Triclinic CaCuV4O12 from first principles

The starting structure is that of CaV2O6 (C2/m), with half of the Ca replaced by Cu in one ordered arrangement.

Method
VASP relaxed the cell in PBE, with PBE PAW potentials (O, Ca_sv, V_sv, Cu), a 520 eV cutoff, Gaussian smearing of 0.02 eV. A copy was also relaxed with the machine-learned potential PET-OMat-S.

Computing times, on virtual CPUs of a shared server
Method | k-points | One run
PBE (VASP) | 5×3×3 | 5 min on 8 CPUs
PET-OMat-S | n/a | under 1 s on 1 CPU
One run is the wall time to compute the 18-atom cell from scratch, at fixed geometry with those k-points, plus any analysis of its bands, orbitals and charges, which differs between methods.

The spins were started parallel, and another order may lie lower.

Structure
The crystal is triclinic, P-1 (No. 2), with a = 5.425 Å, b = 7.009 Å, c = 7.251 Å, α = 91.4°, β = 111.5°, γ = 100.4°. Its sites are O 2i (0.485, 0.388, 0.619), 2i (0.511, 0.403, 0.125), 2i (0.283, 0.125, 0.824), 2i (0.175, 0.768, 0.045), 2i (0.246, 0.126, 0.279), 2i (0.200, 0.744, 0.545); Ca 1b (0, 0, 1/2); V 2i (0.463, 0.684, 0.115), 2i (0.509, 0.324, 0.370); Cu 1a (0, 0, 0). Ca has 6 O at 2.23 to 2.52 Å; V has 5 O at 1.63 to 2.03 Å; Cu has 6 O at 2.00 to 2.40 Å.

Properties
Property | PBE | PET-OMat-S
Band gap (eV) | 0.72 | n/a
Formation energy (eV/atom) | −2.269 | n/a
Spin moment per atom (μB) | 0.06 | n/a
Volume per atom (Å³) | 13.95 | 14.14
Bulk modulus (GPa) | n/a | 35

In PBE the valence edge is mainly Cu d and O p. Local-orbital LDA in the program CP2K disagrees on the band gap, giving 0.00 eV.

Stability
At 0 K, PET-OMat-S finds no imaginary vibration in a supercell of 72 atoms.